Relaxed structures: Ti3MoAl8

One point defect at a time was put into Ti3MoAl8: Al vacancy (site 1 of 8); Ti-on-Al antisite (site 1 of 8); C interstitial. The perfect cell has 24 atoms. Its lattice was held, and the atoms relaxed.

Ti3MoAl8 (Imm2), relaxed in r2SCAN (VASP):
{"group": "Imm2", "cell": {"a": 3.911, "b": 3.934, "c": 24.153}, "sites": [["Al", "2a", 0, 0, 0.0004], ["Al", "2a", 0, 0, 0.5009], ["Al", "2a", 0, 0, 0.6624], ["Al", "2a", 0, 0, 0.8364], ["Al", "2b", 0, 0.5, 0.2503], ["Al", "2b", 0, 0.5, 0.4146], ["Al", "2b", 0, 0.5, 0.5873], ["Al", "2b", 0, 0.5, 0.7497], ["Mo", "2b", 0, 0.5, 0.0751], ["Ti", "2a", 0, 0, 0.1723], ["Ti", "2a", 0, 0, 0.3284], ["Ti", "2b", 0, 0.5, 0.9222]]}

A neutral Al vacancy (site 1 of 8) in Ti3MoAl8 (Imm2), 24-atom cell, relaxed in r2SCAN (VASP):
23
Lattice="-3.9108 3.9342 0 -3.9107 -3.9342 0 -1.9554 -1.9671 12.0766" pbc="T T T"
Ti -3.911 -3.934 1.849
Ti -3.911 0 1.856
Al -5.866 -1.967 2.044
Al -1.955 -1.967 2.009
Al -3.908 -1.969 3.943
Al -3.914 1.969 3.943
Ti -5.866 0.001 4.156
Ti -1.955 -0.001 4.156
Al -3.911 -3.934 6.083
Al -5.866 -1.967 6.067
Al -1.955 -1.967 6.068
Al -3.911 0 6.101
Ti -5.856 -3.934 8.003
Ti -5.877 0 8.003
Al -7.822 -2.008 8.217
Al -3.911 -1.926 8.217
Al -3.911 -3.934 10.026
Mo -5.866 -1.967 10.193
Mo -1.955 -1.967 10.192
Al -5.899 -3.934 11.985
Al -7.822 -1.977 12.003
Al -3.911 -1.957 12.003
Al -5.833 0 11.985

A neutral Al vacancy (site 1 of 8) in Ti3MoAl8 (Imm2), 24-atom cell, relaxed in PBEsol (VASP):
23
Lattice="-3.9017 3.9242 0 -3.9018 -3.9243 0 -1.9509 -1.9621 12.0443" pbc="T T T"
Ti -3.902 -3.924 1.839
Ti -3.902 0 1.845
Al -5.853 -1.962 2.043
Al -1.951 -1.962 2.006
Al -3.898 -1.964 3.928
Al -3.906 1.964 3.928
Ti -5.853 0.001 4.144
Ti -1.95 -0.001 4.144
Al -5.853 -1.962 6.05
Al -3.902 -3.924 6.074
Al -1.951 -1.962 6.052
Al -3.902 0 6.09
Ti -5.836 -3.924 7.988
Ti -5.869 -0.001 7.988
Al -7.804 -2.023 8.213
Al -3.901 -1.901 8.213
Al -3.902 -3.924 9.991
Mo -5.853 -1.962 10.161
Mo -1.951 -1.962 10.16
Al -5.894 -3.924 11.946
Al -5.811 -0.001 11.946
Al -7.803 -1.975 11.964
Al -3.902 -1.95 11.964

A neutral Ti-on-Al antisite (site 1 of 8) in Ti3MoAl8 (Imm2), 24-atom cell, relaxed in r2SCAN (VASP):
24
Lattice="-3.9108 3.9342 0 -3.9107 -3.9342 0 -1.9554 -1.9671 12.0766" pbc="T T T"
Ti -3.911 -3.934 1.907
Ti -3.911 0 1.907
Al -1.955 -1.967 2.05
Al -5.866 -1.967 2.057
Al -3.912 -1.965 3.952
Al -3.91 1.965 3.952
Ti -5.874 -0.002 4.134
Ti -1.948 0.002 4.134
Al -3.911 -3.934 6.043
Al -5.866 -1.967 6.023
Al -1.955 -1.967 6.018
Al -3.911 0 6.025
Ti -5.874 -3.934 7.908
Ti -5.859 0 7.908
Al -7.82 -1.978 8.142
Al -3.912 -1.956 8.142
Al -3.911 -3.934 9.974
Ti -3.911 0 10.05
Mo -5.866 -1.967 10.232
Mo -1.955 -1.967 10.23
Al -5.871 -3.934 12.069
Al -7.822 -1.961 12.073
Al -3.91 -1.973 12.073
Al -5.861 0 12.069

A neutral Ti-on-Al antisite (site 1 of 8) in Ti3MoAl8 (Imm2), 24-atom cell, relaxed in PBEsol (VASP):
24
Lattice="-3.9017 3.9242 0 -3.9018 -3.9243 0 -1.9509 -1.9621 12.0443" pbc="T T T"
Ti -3.902 -3.924 1.897
Ti -3.902 0 1.896
Al -1.951 -1.962 2.047
Al -5.853 -1.962 2.057
Al -3.902 -1.96 3.937
Al -3.901 1.96 3.937
Ti -5.861 -0.002 4.126
Ti -1.943 0.002 4.126
Al -3.902 -3.924 6.034
Al -5.853 -1.962 6.01
Al -1.951 -1.962 6.005
Al -3.902 0 6.013
Ti -5.863 -3.924 7.895
Ti -5.842 0 7.895
Al -7.803 -1.975 8.131
Al -3.903 -1.95 8.131
Al -3.902 -3.924 9.947
Ti -3.902 0 10.02
Mo -5.853 -1.962 10.198
Mo -1.951 -1.962 10.196
Al -5.86 -3.925 12.028
Al -7.804 -1.958 12.031
Al -3.901 -1.967 12.031
Al -5.845 0 12.028

A neutral C interstitial in Ti3MoAl8 (Imm2), 24-atom cell, relaxed in r2SCAN (VASP):
25
Lattice="-3.9108 3.9342 0 -3.9107 -3.9342 0 -1.9554 -1.9671 12.0766" pbc="T T T"
Ti -4.01 -3.935 1.837
Ti -3.812 0 1.837
C -5.866 0 1.987
Al -5.863 -1.998 2.088
Al -1.959 -1.937 2.088
Al -3.911 -1.967 4.012
Al -3.911 1.967 4.019
Ti -5.866 0 4.188
Ti -1.955 0 4.163
Al -3.927 -3.933 6.078
Al -5.861 -1.963 6.068
Al -1.961 -1.972 6.068
Al -3.895 -0.001 6.078
Ti -5.866 -3.934 7.943
Ti -5.866 0 7.947
Al -7.821 -1.967 8.163
Al -3.911 -1.967 8.182
Al -4.005 -3.885 9.969
Al -3.817 -0.049 9.969
Mo -5.968 -1.816 10.245
Mo -5.764 1.816 10.245
Al -5.866 -3.934 11.942
Al -3.911 -1.967 11.901
Al -7.821 -1.967 12.052
Al -5.866 0 12.056

A neutral C interstitial in Ti3MoAl8 (Imm2), 24-atom cell, relaxed in PBEsol (VASP):
25
Lattice="-3.9017 3.9242 0 -3.9018 -3.9243 0 -1.9509 -1.9621 12.0443" pbc="T T T"
Ti -3.996 -3.922 1.832
Ti -3.808 -0.002 1.832
C -5.853 0 1.996
Al -5.85 -2.004 2.088
Al -1.954 -1.92 2.088
Al -3.902 -1.962 3.994
Al -3.902 1.962 4
Ti -5.853 0 4.173
Ti -1.951 0 4.154
Al -5.846 -1.957 6.049
Al -1.957 -1.967 6.049
Al -3.915 -3.925 6.06
Al -3.889 0 6.06
Ti -5.853 -3.924 7.916
Ti -5.853 0 7.928
Al -7.803 -1.962 8.143
Al -3.902 -1.962 8.159
Al -3.998 -3.875 9.936
Al -3.805 -0.049 9.936
Mo -5.954 -1.812 10.216
Mo -5.751 1.812 10.216
Al -5.853 -3.924 11.915
Al -3.902 -1.962 11.871
Al -7.803 -1.962 12.023
Al -5.853 0 12.031
